Relaxed structures: MnCO3

One point defect at a time was put into MnCO3: C vacancy; Mn vacancy. The perfect cell has 40 atoms. Its lattice was held, and the atoms relaxed.

A neutral C vacancy in MnCO3 (P2/c), 40-atom cell, spin-polarized, not the ground state, relaxed in r2SCAN:
39
Lattice="2.0974 -4.807 -5.8246 -2.1067 -4.7574 5.8619 -5.5121 -0.0174 -5.8353" pbc="T T T"
O -3.349 -3.409 -8.16
O -0.598 -5.173 -7.407
Mn -2.255 -6.589 -7.291
O -4.04 -5.343 -7.276
C -4.039 -4.057 -7.281
O -4.727 -3.401 -6.408
O -4.97 -7.911 -6.183
O -2.418 -6.322 -5.097
C -3.249 -0.774 -4.574
C 0.552 -5.686 -4.479
O 0.585 -4.392 -4.474
Mn -5.118 -8.049 -4.439
Mn -1.282 -3.197 -4.367
O -3.151 -4.388 -4.251
Mn -5.065 -3.266 -4.268
C -3.12 -5.682 -4.235
O -4.139 -1.438 -3.968
O -0.152 -6.318 -3.613
O -3.787 -6.355 -3.363
O -5.212 -3.115 -2.525
O -1.571 -8.122 -2.191
O -1.475 -3.138 -2.183
C -2.502 -8.682 -1.478
Mn -0.189 -1.561 -1.482
Mn -0.315 -6.568 -1.416
Mn -4.478 -6.339 -1.403
O -6.142 -5.589 -1.432
C -2.17 -3.899 -1.389
O -1.97 -5.148 -1.312
O -3.195 -7.912 -0.689
O -3.1 -3.332 -0.68
O -0.881 -1.561 0.479
O -4.421 -6.139 0.627
O -0.528 -6.205 1.082
O -5.347 -4.249 1.385
Mn -3.384 -3.265 1.477
O -1.423 -4.252 1.575
C -1.417 -5.534 1.683
O -2.353 -6.134 2.349

A neutral C vacancy in MnCO3 (P2/c), 40-atom cell, spin-polarized, not the ground state, relaxed in PBEsol:
39
Lattice="2.0968 -4.7904 -5.7837 -2.106 -4.7411 5.8208 -5.4812 -0.0172 -5.7838" pbc="T T T"
O -3.319 -3.421 -8.1
O -0.703 -5.138 -7.425
Mn -2.241 -6.581 -7.157
O -4.013 -5.365 -7.216
C -4.012 -4.073 -7.221
O -4.704 -3.413 -6.347
O -5.037 -7.857 -6.139
O -2.392 -6.335 -5.045
C -3.296 -0.753 -4.609
O -5.854 -6.149 -4.531
C 0.506 -5.667 -4.488
Mn -5.129 -8.048 -4.397
O 0.548 -4.369 -4.426
Mn -1.27 -3.156 -4.333
C -3.052 -5.662 -4.158
O -3.092 -4.364 -4.23
Mn -4.999 -3.282 -4.23
O -4.27 -1.383 -4.111
O -0.155 -6.331 -3.595
O -3.64 -6.31 -3.222
O -5.091 -3.076 -2.49
O -1.575 -8.112 -2.201
O -1.468 -3.101 -2.171
C -2.533 -8.648 -1.494
Mn -0.307 -6.561 -1.481
Mn -0.167 -1.591 -1.481
Mn -4.477 -6.353 -1.375
O -6.115 -5.576 -1.413
C -2.115 -3.882 -1.345
O -1.841 -5.112 -1.224
O -3.178 -7.859 -0.673
O -3.073 -3.339 -0.642
O -1.004 -1.533 0.365
O -4.414 -6.116 0.63
O -5.356 -4.206 1.334
Mn -3.372 -3.307 1.47
O -1.39 -4.209 1.614
C -1.347 -5.496 1.746
O -2.335 -6.112 2.332

A neutral C vacancy in MnCO3 (P2/c), 40-atom cell, spin-polarized, not the ground state, relaxed in r2SCAN+rVV10:
39
Lattice="2.1045 -4.7925 -5.8037 -2.1137 -4.743 5.8409 -5.4658 -0.0173 -5.7911" pbc="T T T"
O -3.303 -3.389 -8.112
Mn -2.217 -6.563 -7.288
O -0.509 -5.181 -7.34
O -3.997 -5.322 -7.23
C -3.996 -4.033 -7.235
O -4.687 -3.381 -6.363
O -4.891 -7.897 -6.133
O -2.383 -6.291 -5.082
O 0.609 -4.373 -4.452
C -3.19 -0.778 -4.511
Mn -5.069 -8.024 -4.389
C 0.575 -5.667 -4.437
Mn -1.262 -3.2 -4.343
C -3.104 -5.663 -4.229
O -3.135 -4.369 -4.224
Mn -5.035 -3.256 -4.246
O -4.051 -1.456 -3.869
O -0.146 -6.287 -3.58
O -3.792 -6.345 -3.376
O -5.212 -3.115 -2.503
O -1.537 -8.092 -2.164
O -1.463 -3.146 -2.171
Mn -0.209 -1.51 -1.466
C -2.458 -8.665 -1.447
Mn -0.313 -6.542 -1.371
Mn -4.425 -6.274 -1.392
O -6.106 -5.559 -1.407
C -2.181 -3.897 -1.392
O -2.019 -5.156 -1.33
O -3.174 -7.907 -0.674
O -3.101 -3.317 -0.679
O -0.842 -1.565 0.519
O -4.389 -6.121 0.64
O -0.583 -6.208 1.011
O -5.309 -4.238 1.427
O -1.435 -4.242 1.541
Mn -3.371 -3.239 1.48
C -1.442 -5.523 1.647
O -2.358 -6.116 2.342

A neutral Mn vacancy in MnCO3 (P2/c), 40-atom cell, spin-polarized, not the ground state, relaxed in r2SCAN:
39
Lattice="2.0974 -4.807 -5.8247 -2.1067 -4.7574 5.8619 -5.5121 -0.0174 -5.8353" pbc="T T T"
O -3.069 -3.351 -8.009
C -3.993 -3.986 -7.374
Mn -2.19 -6.339 -7.265
O -3.93 -5.309 -7.331
O -0.242 -5.062 -7.277
O -4.952 -3.428 -6.809
O -5.028 -8.125 -6.528
O -2.538 -6.532 -5.225
O -2.43 -1.568 -5.066
C 0.626 -5.688 -4.452
C -3.118 -5.716 -4.356
O -2.843 -4.495 -4.353
Mn -5.101 -8.006 -4.338
O 0.683 -4.399 -4.31
Mn -1.249 -3.288 -4.328
C -3.206 -0.902 -4.271
O -0.15 -6.347 -3.649
O -3.944 -6.26 -3.546
O -3.874 -1.51 -3.387
O -1.705 -7.866 -2.313
O -1.637 -3.085 -2.269
O -5.241 -3.409 -1.902
Mn -0.411 -6.238 -1.481
Mn -0.389 -1.537 -1.452
C -2.346 -8.549 -1.419
Mn -4.275 -6.234 -1.373
O -6.268 -5.283 -1.366
O -2.341 -5.041 -1.432
C -2.341 -3.773 -1.436
C -6.202 -3.96 -1.333
O -3.044 -3.077 -0.609
O -2.984 -7.858 -0.531
O -0.807 -1.498 0.492
O -0.741 -6.246 0.692
O -5.366 -4.37 1.44
Mn -3.431 -3.264 1.449
C -1.567 -5.695 1.498
O -1.842 -4.474 1.485
O -2.148 -6.503 2.374

A neutral Mn vacancy in MnCO3 (P2/c), 40-atom cell, spin-polarized, not the ground state, relaxed in PBEsol:
39
Lattice="2.0968 -4.7904 -5.7837 -2.106 -4.7411 5.8208 -5.4812 -0.0173 -5.7838" pbc="T T T"
O -3.046 -3.342 -7.965
O -3.921 -5.299 -7.276
C -3.975 -3.973 -7.319
Mn -2.178 -6.323 -7.211
O -0.23 -5.056 -7.221
O -4.924 -3.404 -6.738
O -4.996 -8.1 -6.452
O -2.511 -6.507 -5.179
O -2.41 -1.564 -5.036
C 0.63 -5.658 -4.413
Mn -5.074 -7.975 -4.298
C -3.097 -5.696 -4.309
O -2.824 -4.469 -4.293
O 0.681 -4.364 -4.269
Mn -1.244 -3.28 -4.293
C -3.187 -0.889 -4.239
O -0.147 -6.326 -3.611
O -3.936 -6.245 -3.503
O -3.86 -1.493 -3.353
O -1.679 -7.838 -2.294
O -1.62 -3.081 -2.256
O -5.215 -3.384 -1.894
Mn -0.406 -6.226 -1.471
C -2.334 -8.526 -1.405
Mn -4.258 -6.222 -1.355
O -2.331 -5.046 -1.417
C -2.329 -3.772 -1.423
Mn -0.38 -1.536 -1.436
O -6.222 -5.274 -1.342
C -6.165 -3.948 -1.309
O -3.037 -3.072 -0.594
O -2.987 -7.829 -0.521
O -0.794 -1.48 0.489
O -0.728 -6.231 0.677
O -5.341 -4.336 1.428
Mn -3.413 -3.256 1.443
C -1.566 -5.675 1.479
O -1.836 -4.447 1.452
O -2.153 -6.477 2.355

A neutral Mn vacancy in MnCO3 (P2/c), 40-atom cell, spin-polarized, not the ground state, relaxed in r2SCAN+rVV10:
39
Lattice="2.1044 -4.7925 -5.8037 -2.1137 -4.743 5.8408 -5.4658 -0.0173 -5.7911" pbc="T T T"
O -3.026 -3.34 -7.958
O -3.898 -5.295 -7.289
C -3.952 -3.971 -7.319
Mn -2.159 -6.317 -7.226
O -0.216 -5.055 -7.24
O -4.901 -3.411 -6.74
O -4.985 -8.101 -6.488
O -2.521 -6.514 -5.199
O -2.394 -1.564 -5.038
C 0.64 -5.673 -4.428
Mn -5.061 -7.983 -4.302
C -3.101 -5.696 -4.332
O -2.833 -4.473 -4.336
O 0.694 -4.381 -4.289
Mn -1.229 -3.285 -4.304
C -3.179 -0.902 -4.246
O -0.147 -6.328 -3.632
O -3.919 -6.242 -3.513
O -3.852 -1.51 -3.367
O -1.696 -7.844 -2.303
O -1.622 -3.075 -2.257
O -5.211 -3.394 -1.897
Mn -0.408 -6.216 -1.473
C -2.329 -8.526 -1.405
Mn -4.247 -6.211 -1.354
O -2.326 -5.032 -1.418
C -2.324 -3.763 -1.422
Mn -0.383 -1.529 -1.44
O -6.223 -5.271 -1.337
C -6.164 -3.946 -1.317
O -3.023 -3.067 -0.591
O -2.962 -7.835 -0.514
O -0.789 -1.497 0.505
O -0.736 -6.228 0.688
O -5.345 -4.354 1.445
C -1.553 -5.674 1.502
O -1.817 -4.451 1.498
Mn -3.42 -3.26 1.454
O -2.135 -6.484 2.375
